Relaxed structures: ScFeGe

In ScFeGe, one Fe atom in 8 was replaced by Cr, Co or Pt. All runs used one cell of 24 atoms, in which the atoms and the lattice relaxed.

ScFeGe (P4/nmm), spin-polarized, relaxed in PBEsol:
{"group": "P4/nmm", "origin": 2, "cell": {"a": 3.744, "c": 6.617}, "sites": [["Fe", "2a", 0.25, 0.75, 0], ["Ge", "2c", 0.25, 0.25, 0.7683], ["Sc", "2c", 0.25, 0.25, 0.3315]]}

Cr substituting for Fe in ScFeGe (P4/nmm), 1 in 8, spin-polarized, relaxed in PBEsol:
{"group": "I-4m2", "cell": {"a": 7.487, "c": 13.363}, "sites": [["Cr", "2a", 0, 0, 0], ["Fe", "2b", 0, 0, 0.5], ["Fe", "4f", 0, 0.5, 0.5021], ["Fe", "8g", 0.2447, 0.2447, 0.5], ["Ge", "8i", 0, 0.2477, 0.6184], ["Ge", "8i", 0, 0.2519, 0.1158], ["Sc", "8i", 0, 0.2511, 0.3321], ["Sc", "8i", 0, 0.2517, 0.8333]]}

Cr substituting for Fe in ScFeGe (P4/nmm), 1 in 8, spin-polarized, relaxed in r2SCAN (doubtful):
{"group": "I-4m2", "cell": {"a": 7.623, "c": 13.758}, "sites": [["Cr", "2a", 0, 0, 0], ["Fe", "2b", 0, 0, 0.5], ["Fe", "4f", 0, 0.5, 0.502], ["Fe", "8g", 0.244, 0.244, 0.5], ["Ge", "8i", 0, 0.2487, 0.6262], ["Ge", "8i", 0, 0.2525, 0.1219], ["Sc", "8i", 0, 0.2494, 0.8336], ["Sc", "8i", 0, 0.2499, 0.331]]}

Co substituting for Fe in ScFeGe (P4/nmm), 1 in 8, spin-polarized, relaxed in PBEsol:
{"group": "I-4m2", "cell": {"a": 7.549, "c": 13.04}, "sites": [["Co", "2a", 0, 0, 0], ["Fe", "2b", 0, 0, 0.5], ["Fe", "4f", 0, 0.5, 0.5036], ["Fe", "8g", 0.2427, 0.2427, 0.5], ["Ge", "8i", 0, 0.2484, 0.6194], ["Ge", "8i", 0, 0.2514, 0.11], ["Sc", "8i", 0, 0.2472, 0.8406], ["Sc", "8i", 0, 0.2522, 0.3341]]}

Co substituting for Fe in ScFeGe (P4/nmm), 1 in 8, spin-polarized, relaxed in r2SCAN (doubtful):
{"group": "I-4m2", "cell": {"a": 7.606, "c": 13.727}, "sites": [["Co", "2a", 0, 0, 0], ["Fe", "2b", 0, 0, 0.5], ["Fe", "4f", 0, 0.5, 0.0009], ["Fe", "8g", 0.2484, 0.2484, 0], ["Ge", "8i", 0, 0.2487, 0.1239], ["Ge", "8i", 0, 0.251, 0.6239], ["Sc", "8i", 0, 0.2489, 0.8318], ["Sc", "8i", 0, 0.2502, 0.332]]}

Pt substituting for Fe in ScFeGe (P4/nmm), 1 in 8, spin-polarized, relaxed in PBEsol:
{"group": "I-4m2", "cell": {"a": 7.582, "c": 13.112}, "sites": [["Fe", "2b", 0, 0, 0.5], ["Fe", "4f", 0, 0.5, 0.5017], ["Fe", "8g", 0.2446, 0.2446, 0.5], ["Ge", "8i", 0, 0.251, 0.6165], ["Ge", "8i", 0, 0.262, 0.117], ["Pt", "2a", 0, 0, 0], ["Sc", "8i", 0, 0.2446, 0.3349], ["Sc", "8i", 0, 0.2493, 0.8385]]}

Pt substituting for Fe in ScFeGe (P4/nmm), 1 in 8, spin-polarized, relaxed in r2SCAN (doubtful):
{"group": "I-4m2", "cell": {"a": 7.675, "c": 13.658}, "sites": [["Fe", "2b", 0, 0, 0.5], ["Fe", "4f", 0, 0.5, 0.5012], ["Fe", "8g", 0.2416, 0.2416, 0.5], ["Ge", "8i", 0, 0.2522, 0.6267], ["Ge", "8i", 0, 0.2563, 0.1233], ["Pt", "2a", 0, 0, 0], ["Sc", "8i", 0, 0.2469, 0.8357], ["Sc", "8i", 0, 0.247, 0.3314]]}
